Relaxed structures: Cd6Se5Te

One point defect at a time was put into Cd6Se5Te: Se vacancy (site 3 of 3); Se-on-Cd antisite (site 3 of 4); Te interstitial. The perfect cell has 24 atoms. Its lattice was held, and the atoms relaxed.

Cd6Se5Te (R3), relaxed in PBEsol (VASP):
{"group": "R3", "cell": {"a": 7.539, "c": 21.336}, "sites": [["Cd", "3a", 0, 0, 0.1634], ["Cd", "3a", 0, 0, 0.5029], ["Cd", "3a", 0, 0, 0.8288], ["Cd", "9b", 0.0042, 0.351, 0.0018], ["Se", "3a", 0, 0, 0.2886], ["Se", "3a", 0, 0, 0.6269], ["Se", "9b", 0.0001, 0.329, 0.4589], ["Te", "3a", 0, 0, 0.9592]]}

A neutral Se vacancy (site 3 of 3) in Cd6Se5Te (R3), 24-atom cell, relaxed in PBEsol (VASP):
23
Lattice="3.7694 -6.5289 0 3.7694 6.5289 0 -3.7694 -2.1763 14.224" pbc="T T T"
Cd 2.993 -4.194 0.187
Se 2.626 0.013 2.439
Se 2.554 4.275 2.429
Se 2.548 -4.331 2.745
Cd 0.101 -0.081 3.336
Cd 3.875 -2.12 3.528
Cd 3.71 2.167 3.533
Se -0.019 -0.024 6.067
Se 3.735 -2.146 6.24
Te 3.717 2.163 6.333
Cd 2.641 -4.405 7.152
Cd -1.33 -2.012 7.214
Cd 2.334 -0.112 7.274
Se 2.434 -4.441 9.841
Se -1.354 -2.091 9.886
Se 2.181 -0.004 9.956
Cd -0.142 -4.385 10.598
Cd 3.605 -2.156 10.59
Cd -0.304 0.006 11.274
Se 0.084 -4.189 13.276
Te 3.78 -2.326 13.393
Cd -1.017 -1.653 13.92
Cd -1.132 1.493 13.893

A neutral Se-on-Cd antisite (site 3 of 4) in Cd6Se5Te (R3), 24-atom cell, relaxed in PBEsol (VASP):
24
Lattice="3.7694 -6.5289 0 3.7694 6.5289 0 -3.7694 -2.1763 14.224" pbc="T T T"
Se 2.513 -4.274 2.639
Se 2.581 -0.039 2.639
Se 2.445 4.313 2.639
Se 0 0 2.786
Cd 3.769 2.176 3.657
Cd 3.769 -2.176 3.826
Se 0 0 6.141
Se 3.769 -2.176 6.405
Te 3.769 2.176 6.385
Cd 2.687 -4.472 7.213
Cd -1.24 -1.966 7.213
Cd 2.323 -0.091 7.213
Se 2.527 -4.368 9.846
Se -1.25 -2.157 9.846
Se 2.493 -0.004 9.846
Cd 0 -4.353 10.585
Cd 3.769 -2.176 10.608
Cd 0 0 10.697
Se 0 -4.353 13.253
Te 3.769 -2.176 13.378
Se 0 0 13.352
Cd -1.304 -6.399 14.2
Cd 2.424 -4.459 14.2
Cd -1.12 -2.201 14.2

A neutral Te interstitial in Cd6Se5Te (R3), 24-atom cell, relaxed in PBEsol (VASP):
25
Lattice="3.7694 -6.5289 0 3.7694 6.5289 0 -3.7694 -2.1763 14.224" pbc="T T T"
Cd 2.632 0.042 0.011
Cd 6.113 -2.249 0.142
Se 2.236 -4.068 2.539
Se 2.407 0.112 2.602
Se 2.3 4.418 2.753
Cd -0.252 0.205 3.001
Cd 3.534 -2.034 3.607
Cd 3.597 2.265 3.606
Te 0.503 1.086 5.59
Se 0.725 -1.491 5.847
Se 4.104 -2.27 6.195
Te 3.909 1.732 6.344
Cd 2.595 -4.18 7.341
Cd 2.626 4.009 7.322
Cd 2.601 -0.502 7.432
Se 2.508 -4.286 9.913
Se -1.32 -2.134 9.878
Se 2.464 0.009 9.95
Cd -0.024 -4.297 10.634
Cd -0.064 0.029 10.686
Cd 3.742 -2.142 10.807
Se -0.03 -4.276 13.261
Se -0.135 0.089 13.301
Te 3.683 -2.101 13.554
Cd 2.316 0.272 14.157
